Crystal record: FeCu4In (F-43m)

FeCu4In was built from MnCu4In (F-43m) by replacing Mn by Fe.

Method
The geometry is from PBEsol (our DFT code, 420 eV cutoff) under symmetry constraints. Values from the machine-learned potential PET-OMat-S, r2SCAN (our DFT code) and LDA (GPAW) follow a separate relaxation.

Computing times, on virtual CPUs of a shared AMD EPYC server
Method | k-points | One run
PBEsol (our DFT code) | 9×9×9 | 36 s on 1 CPU
LDA (GPAW) | 9×9×9 | not given
r2SCAN (our DFT code) | 9×9×9 | 42 s on 1 CPU
PET-OMat-S | n/a | under 1 s on 1 CPU
PBEsol+DMFT (w2dynamics) | 16×16×16 | not given
One run is the wall time to compute the 6-atom cell from scratch, at fixed geometry with those k-points, plus any analysis of its bands, orbitals and charges, which differs between methods. DMFT's k-points and times are for primitive cells, which can have fewer atoms, and one run covers its bands and all the iterations of its loop.

The density of states is a broadened average over interpolated bands, and can be 20% or more from the value at the Fermi level itself. Bulk FeCu4In was computed with parallel spins. At its relaxed geometry under PBEsol, the lower of two antiparallel starts ends about 125 meV per magnetic atom lower, so the moment, gap and stability given are not the ground state's.

Structure
The crystal is cubic, F-43m (No. 216), with a = 6.808 Å. Its sites are Fe 4a (0, 0, 0); Cu 16e (0.126, 0.126, 0.626); In 4c (1/4, 1/4, 1/4).

Stability
At 0 K, PBEsol finds no imaginary vibration at the zone centre. In PBEsol it is unstable against its elements.

Properties
Property | PBEsol | PET-OMat-S | r2SCAN | LDA
Formation energy (eV/atom) | 0.178 | 0.177 | 0.140 | n/a
Spin moment per atom (μB) | 0.52 | n/a | 0.56 | 0.46
Volume per atom (Å³) | 13.15 | 13.69 | 13.47 | 12.58
Bulk modulus (GPa) | 139 | 111 | 131 | n/a
Density of states at E_F (states/eV per atom) | 1.13 | n/a | 0.70 | 1.13
Shear modulus (GPa) | 37 | 34 | 45 | n/a
Debye temperature from elasticity (K) | 288 | 280 | 320 | n/a
Highest phonon at Γ (cm⁻¹) | 359 | 339 | 345 | n/a

It has no band gap in PBEsol, and the states at the Fermi level are mainly Fe d. Dynamical mean-field theory (PBEsol+DMFT in w2dynamics; U = 6.6 eV and J = 0.82 eV on Fe d) describes the paramagnet at 600 K. Such results depend on U and J. The paramagnet is a metal whose carriers scatter strongly off the large moments of Fe, so no mass enhancement is given. It has unscreened d moments of up to 2.6 μB.